Computed properties of Cd2Ga3AlIn2 (C2/m)

This crystal was derived from Zn2Ga3Al3 (C2/m) by replacing 66.7% of the Al by In in an ordered pattern, then replacing Zn by Cd.

Method
Structure relaxed by r2SCAN in our DFT code. Relaxed separately: the hybrid HSE06 (our DFT code) and PBEsol (our DFT code).

Computing times, on virtual CPUs of a shared AMD EPYC server
Method | k-points | One run
r2SCAN (our DFT code) | 9×9×9 | 2.1 min on 2 CPUs
r2SCAN (GPAW) | 9×9×9 | not given
PBEsol (our DFT code) | 9×9×9 | 2.2 min on 1 CPU
HSE06 (our DFT code) | 7×7×7 | 2.8 min on 8 CPUs
One run is the wall time to compute the 8-atom cell from scratch, at fixed geometry with those k-points, plus any analysis of its bands, orbitals and charges, which differs between methods.

HSE06 tends to make a metal's bands too wide and its moments too large, so a GGA is often nearer to measurement. The density of states is a broadened average over interpolated bands, and can be 20% or more from the value at the Fermi level itself.

Properties
Property | Method and value
Formation energy (eV/atom) | r2SCAN gives 0.125, HSE06 gives 0.082, PBEsol gives 0.070
Volume per atom (Å³) | r2SCAN gives 20.93, HSE06 gives 21.47, PBEsol gives 20.50
Density of states at E_F (states/eV per atom) | r2SCAN gives 0.36, HSE06 gives 0.32, PBEsol gives 0.38
Highest phonon at Γ (cm⁻¹) | HSE06 gives 185, PBEsol gives 183

It has no band gap in r2SCAN. It has none in HSE06 either. The machine-learned potential SevenNet-l3i5 has no result, as it relaxes the crystal to another structure.

Stability
At 0 K, PBEsol finds almost no stiffness against one strain, though HSE06 finds no imaginary vibration at the zone centre. In r2SCAN it is unstable against its elements.

Structure
The crystal is monoclinic (C2/m). Its primitive cell in fractional coordinates:
a, b, c = 4.19, 4.574, 9.253 Å; α, β, γ = 76.39°, 102.33°, 87.02°
Al 0.5 0.5 0
In 0.6227 0.8773 0.2454
In 0.3773 0.1227 0.7546
Cd 0.7452 0.2548 0.4903
Cd 0.2548 0.7452 0.5097
Ga 0 0 0
Ga 0.8912 0.6088 0.7825
Ga 0.1088 0.3912 0.2175